Relaxed structures: V3Ni

Superlattices of V3Ni and V3Si were built with (001) interfaces. Each has n planes of Ni and then n of Si, and n was varied. Each stands free: its atoms and lattice relaxed, so the two kinds of layer share one in-plane lattice. The two pure crystals are given unstrained, in the same structure.

V6NiSi (Pm-3), 1 + 1 superlattice, spin-polarized, relaxed in PBEsol (GPAW):
{"group": "Pm-3", "cell": {"a": 4.644}, "sites": [["Ni", "1a", 0, 0, 0], ["Si", "1b", 0.5, 0.5, 0.5], ["V", "6f", 0, 0.5, 0.2482]]}
